CaCuMgSi2 (I-4m2)

This crystal was derived from CaAgZnSi2 (I-4m2) by replacing Zn by Mg, then replacing Ag by Cu.

Structure relaxed by r2SCAN in our DFT code. Relaxed separately: the hybrid HSE06 (our DFT code), PBEsol (our DFT code) and the machine-learned potential PET-MAD-S 1.6.

Computing times, on virtual CPUs of a shared AMD EPYC server
Method | k-points | One run
r2SCAN (our DFT code) | 9×9×9 | 44 s on 1 CPU
PBEsol (our DFT code) | 9×9×9 | 28 s on 1 CPU
MS-PBEl (VASP) | 9×9×9 | not given
TPSS (VASP) | 9×9×9 | not given
HSE06 (our DFT code) | 7×7×7 | 83 s on 2 CPUs
PET-MAD-S 1.6 | n/a | under 1 s on 1 CPU
One run is the wall time to compute the 5-atom cell from scratch, at fixed geometry with those k-points, plus any analysis of its bands, orbitals and charges, which differs between methods.

HSE06 tends to make a metal's bands too wide and its moments too large, so a GGA is often nearer to measurement. The density of states is a broadened average over interpolated bands, and can be 20% or more from the value at the Fermi level itself.

Property | r2SCAN | HSE06 | PBEsol | PET-MAD-S 1.6
Formation energy (eV/atom) | −0.362 | −0.330 | −0.356 | −0.344
Volume per atom (Å³) | 18.37 | 18.63 | 17.99 | 18.45
Bulk modulus (GPa) | n/a | 70 | 75 | 66
Density of states at E_F (states/eV per atom) | 0.19 | 0.16 | 0.20 | n/a
Shear modulus (GPa) | n/a | 49 | 51 | 43
Debye temperature from elasticity (K) | n/a | 481 | 487 | 450
Highest phonon at Γ (cm⁻¹) | 443 | 453 | 443 | 427

It has no band gap in r2SCAN, and the states at the Fermi level are mainly Si p. It has none in HSE06 either.

At 0 K, r2SCAN finds no imaginary vibration at the zone centre.

The crystal is tetragonal (I-4m2). Its primitive cell in extended XYZ format, in Å:
5
Lattice="0 -4.1352 0 -4.1352 0 0 2.0676 -2.0676 -5.3729" pbc="T T T"
Si -2.068 -2.068 -1.166
Si 0 -4.135 -4.207
Ca 0 0 0
Mg -2.068 -4.135 -2.686
Cu 0 -2.068 -2.686